Relaxed structures: TaPtSe4

A uniaxial stress strained TaPtSe4 along [010]. Positive strain is tensile. Indices refer to the conventional cell of the ordered crystal (C2/c). The atoms and the rest of the lattice relaxed, so that the only stress is the imposed one.

TaPtSe4 (C2/c), -0.75% uniaxial strain along [010], relaxed in PBE+D3(BJ) (GPAW):
{"group": "C2/c", "cell": {"a": 11.678, "b": 6.976, "c": 6.277, "beta": 92.53}, "sites": [["Pt", "4e", 0, 0.3509, 0.25], ["Se", "8f", 0.1169, 0.3762, 0.598], ["Se", "8f", 0.1449, 0.1194, 0.0769], ["Ta", "4e", 0, 0.0841, 0.75]]}

TaPtSe4 (C2/c), +0.75% uniaxial strain along [010], relaxed in PBE+D3(BJ) (GPAW):
{"group": "C2/c", "cell": {"a": 11.588, "b": 7.081, "c": 6.253, "beta": 91.92}, "sites": [["Pt", "4e", 0, 0.3517, 0.25], ["Se", "8f", 0.1169, 0.3761, 0.5974], ["Se", "8f", 0.145, 0.1193, 0.0758], ["Ta", "4e", 0, 0.0846, 0.75]]}

TaPtSe4 (C2/c), +1.5% uniaxial strain along [010], relaxed in PBE+D3(BJ) (GPAW):
{"group": "C2/c", "cell": {"a": 11.543, "b": 7.134, "c": 6.243, "beta": 91.62}, "sites": [["Pt", "4e", 0, 0.3521, 0.25], ["Se", "8f", 0.117, 0.376, 0.597], ["Se", "8f", 0.1451, 0.1192, 0.0752], ["Ta", "4e", 0, 0.085, 0.75]]}

TaPtSe4 (C2/c), +1.5% uniaxial strain along [010], other dimensions held, relaxed in PBE+D3(BJ) (GPAW):
{"group": "C2/c", "cell": {"a": 11.631, "b": 7.134, "c": 6.265, "beta": 92.21}, "sites": [["Pt", "4e", 0, 0.3528, 0.25], ["Se", "8f", 0.1159, 0.3759, 0.5987], ["Se", "8f", 0.144, 0.12, 0.0776], ["Ta", "4e", 0, 0.0845, 0.75]]}
